Relaxed structures: Ba2CoO4

One point defect at a time was put into Ba2CoO4: O vacancy (5-fold site); O interstitial. The perfect cell has 28 atoms. Its lattice was held, and the atoms relaxed.

Ba2CoO4 (Pnma), spin-polarized, not the ground state, relaxed in r2SCAN:
{"group": "Pnma", "cell": {"a": 7.632, "b": 5.874, "c": 10.485}, "sites": [["Ba", "4c", 0.0113, 0.25, 0.8099], ["Ba", "4c", 0.1483, 0.75, 0.5776], ["Co", "4c", 0.2243, 0.75, 0.9225], ["O", "4c", 0.0085, 0.25, 0.0841], ["O", "4c", 0.1914, 0.25, 0.5837], ["O", "8d", 0.1832, 0.0014, 0.3519]]}

A neutral O vacancy (5-fold site) in Ba2CoO4 (Pnma), 28-atom cell, spin-polarized, not the ground state, relaxed in r2SCAN:
27
Lattice="0 -5.8741 0 -7.6316 0 0 0 0 -10.4851" pbc="T T T"
O -2.394 -4.118 -9.716
Co -5.919 -1.456 -9.669
O -0.078 -1.472 -9.603
Ba -2.651 -1.396 -9.534
O -5.205 -5.863 -8.878
O -5.341 -2.907 -8.739
Ba -7.622 -4.421 -8.537
Ba -3.776 -4.352 -7.24
O -1.685 -0.118 -7.166
O -1.354 -2.976 -6.676
Ba -6.491 -1.509 -6.372
Co -2.125 -1.454 -6.066
O -3.893 -1.717 -5.989
O -6.378 -4.804 -5.875
Co -5.515 -4.16 -4.472
Ba -1.241 -4.305 -4.377
O -1.368 -1.126 -4.442
O -3.889 -4.655 -4.099
O -6.252 -2.692 -3.841
Ba -3.781 -1.425 -3.182
O -2.148 -3.073 -1.966
Ba -0.065 -1.461 -1.922
O -2.361 -0.085 -1.39
O -7.442 -4.517 -0.952
Co -1.611 -4.403 -0.878
O -5.184 -1.531 -0.859
Ba -4.823 -4.36 -0.655

A neutral O vacancy (5-fold site) in Ba2CoO4 (Pnma), 28-atom cell, spin-polarized, not the ground state, relaxed in PBEsol:
27
Lattice="0 -5.8063 0 -7.5608 0 0 0 0 -10.3997" pbc="T T T"
O -2.369 -4.043 -9.633
Co -5.857 -1.442 -9.578
O -0.082 -1.425 -9.549
Ba -2.625 -1.371 -9.434
O -5.133 -5.788 -8.8
O -5.271 -2.889 -8.679
Ba -7.549 -4.38 -8.454
Ba -3.759 -4.303 -7.126
O -1.678 -0.106 -7.141
O -1.35 -2.952 -6.649
Ba -6.45 -1.492 -6.248
Co -2.115 -1.432 -6.024
O -3.884 -1.687 -5.94
O -6.34 -4.75 -5.835
Ba -1.189 -4.25 -4.374
Co -5.44 -4.124 -4.421
O -1.339 -1.11 -4.406
O -3.802 -4.623 -4.116
O -6.215 -2.658 -3.797
Ba -3.755 -1.407 -3.188
O -2.125 -3.046 -1.987
Ba -0.063 -1.438 -1.912
O -2.361 -0.097 -1.369
O -7.371 -4.475 -0.893
Co -1.603 -4.348 -0.873
O -5.152 -1.526 -0.864
Ba -4.781 -4.311 -0.638

A neutral O interstitial in Ba2CoO4 (Pnma), 28-atom cell, spin-polarized, not the ground state, relaxed in r2SCAN:
29
Lattice="0 -5.8741 0 -7.6316 0 0 0 0 -10.4851" pbc="T T T"
Co -5.935 -1.398 -9.628
Ba -2.669 -1.364 -9.612
O -2.346 -4.373 -9.547
O -0.074 -1.328 -9.544
O -5.264 -2.889 -8.922
O -5.201 -5.852 -8.839
Ba -7.556 -4.386 -8.443
Ba -3.723 -4.284 -7.279
O -1.34 -2.904 -6.748
O -1.495 -0.001 -6.746
O -6.2 -4.357 -6.063
O -3.897 -1.721 -6.051
Co -2.13 -1.493 -5.989
Ba -6.506 -1.395 -6.04
O -3.734 -4.987 -4.631
Ba -1.062 -4.41 -4.41
Co -5.555 -4.296 -4.443
O -1.518 -1.491 -4.298
O -6.333 -2.907 -3.761
O -6.368 -5.825 -3.744
O -3.956 -4.203 -3.45
Ba -3.949 -1.376 -3.148
Ba -0.103 -1.409 -1.974
O -2.35 -5.788 -1.506
O -2.433 -2.832 -1.409
O -7.555 -4.257 -0.814
Ba -4.947 -4.347 -0.753
Co -1.698 -4.312 -0.754
O -5.3 -1.358 -0.832

A neutral O interstitial in Ba2CoO4 (Pnma), 28-atom cell, spin-polarized, not the ground state, relaxed in PBEsol:
29
Lattice="0 -5.8063 0 -7.5608 0 0 0 0 -10.3997" pbc="T T T"
Co -5.887 -1.374 -9.558
Ba -2.657 -1.342 -9.544
O -0.098 -1.285 -9.475
O -2.33 -4.324 -9.449
O -5.134 -5.764 -8.775
O -5.214 -2.863 -8.843
Ba -7.484 -4.346 -8.38
Ba -3.697 -4.225 -7.209
O -1.477 -5.781 -6.694
O -1.317 -2.872 -6.709
O -6.157 -4.308 -6.018
O -3.886 -1.704 -5.991
Ba -6.457 -1.41 -5.999
Co -2.117 -1.467 -5.941
O -3.667 -4.924 -4.586
Co -5.489 -4.286 -4.385
Ba -1.028 -4.347 -4.421
O -1.497 -1.476 -4.249
O -6.325 -5.766 -3.711
O -6.293 -2.871 -3.748
O -3.897 -4.146 -3.406
Ba -3.907 -1.368 -3.129
Ba -0.11 -1.426 -1.947
O -2.332 -5.749 -1.485
O -2.435 -2.79 -1.393
O -5.251 -1.337 -0.85
O -7.461 -4.183 -0.803
Ba -4.883 -4.293 -0.719
Co -1.677 -4.266 -0.744
